Relaxed structures: MgHf2Zr

In MgHf2Zr, every Zr atom was replaced by Ti or Nb. Each began in the structure of MgHf2Zr, and the atoms and the lattice relaxed within its symmetry.

MgHf2Nb (Pmm2), held on the lattice of MgHf2Zr, relaxed in PBEsol (VASP):
{"group": "Pmm2", "cell": {"a": 3.094, "b": 15.198, "c": 5.474}, "sites": [["Hf", "1b", 0, 0.5, 0.3372], ["Hf", "1d", 0.5, 0.5, 0.7982], ["Hf", "2g", 0, 0.168, 0.328], ["Hf", "2h", 0.5, 0.1668, 0.8356], ["Mg", "1c", 0.5, 0, 0.5169], ["Mg", "2g", 0, 0.3356, 0.0049], ["Nb", "1a", 0, 0, 0.0109], ["Nb", "2h", 0.5, 0.3295, 0.4999]]}
